Relaxed structures: TiNb15

In TiNb15, every Nb atom was replaced by V, Zr or Ta. Each began in the structure of TiNb15, and the atoms and the lattice relaxed within its symmetry.

TiV15 (Pm-3m), relaxed in PBEsol:
{"group": "Pm-3m", "cell": {"a": 5.948}, "sites": [["Ti", "1a", 0, 0, 0], ["V", "1b", 0.5, 0.5, 0.5], ["V", "3c", 0, 0.5, 0.5], ["V", "3d", 0, 0, 0.5], ["V", "8g", 0.2542, 0.2542, 0.2542]]}

TiV15 (Pm-3m), relaxed in HSE06:
{"group": "Pm-3m", "cell": {"a": 5.968}, "sites": [["Ti", "1a", 0, 0, 0], ["V", "1b", 0.5, 0.5, 0.5], ["V", "3c", 0, 0.5, 0.5], ["V", "3d", 0, 0, 0.5], ["V", "8g", 0.2556, 0.2556, 0.2556]]}

TiZr15 (Pm-3m), unstable to distortion according to a learned potential, relaxed in PBEsol:
{"group": "Pm-3m", "cell": {"a": 7.01}, "sites": [["Ti", "1a", 0, 0, 0], ["Zr", "1b", 0.5, 0.5, 0.5], ["Zr", "3c", 0, 0.5, 0.5], ["Zr", "3d", 0, 0, 0.5], ["Zr", "8g", 0.2442, 0.2442, 0.2442]]}

TiZr15 (Pm-3m), unstable to distortion according to a learned potential, relaxed in HSE06:
{"group": "Pm-3m", "cell": {"a": 7.138}, "sites": [["Ti", "1a", 0, 0, 0], ["Zr", "1b", 0.5, 0.5, 0.5], ["Zr", "3c", 0, 0.5, 0.5], ["Zr", "3d", 0, 0, 0.5], ["Zr", "8g", 0.2389, 0.2389, 0.2389]]}

TiTa15 (Pm-3m), relaxed in PBEsol:
{"group": "Pm-3m", "cell": {"a": 6.556}, "sites": [["Ta", "1b", 0.5, 0.5, 0.5], ["Ta", "3c", 0, 0.5, 0.5], ["Ta", "3d", 0, 0, 0.5], ["Ta", "8g", 0.2503, 0.2503, 0.2503], ["Ti", "1a", 0, 0, 0]]}

TiTa15 (Pm-3m), relaxed in HSE06:
{"group": "Pm-3m", "cell": {"a": 6.609}, "sites": [["Ta", "1b", 0.5, 0.5, 0.5], ["Ta", "3c", 0, 0.5, 0.5], ["Ta", "3d", 0, 0, 0.5], ["Ta", "8g", 0.2504, 0.2504, 0.2504], ["Ti", "1a", 0, 0, 0]]}

TiV15 (Pm-3m), held on the lattice of TiNb15, spin-polarized, relaxed in r2SCAN (doubtful):
{"group": "Pm-3m", "cell": {"a": 6.598}, "sites": [["Ti", "1a", 0, 0, 0], ["V", "1b", 0.5, 0.5, 0.5], ["V", "3c", 0, 0.5, 0.5], ["V", "3d", 0, 0, 0.5], ["V", "8g", 0.2544, 0.2544, 0.2544]]}

TiV15 (Pm-3m), held on the lattice of TiNb15, spin-polarized, relaxed in PBEsol (doubtful):
{"group": "Pm-3m", "cell": {"a": 6.535}, "sites": [["Ti", "1a", 0, 0, 0], ["V", "1b", 0.5, 0.5, 0.5], ["V", "3c", 0, 0.5, 0.5], ["V", "3d", 0, 0, 0.5], ["V", "8g", 0.2622, 0.2622, 0.2622]]}
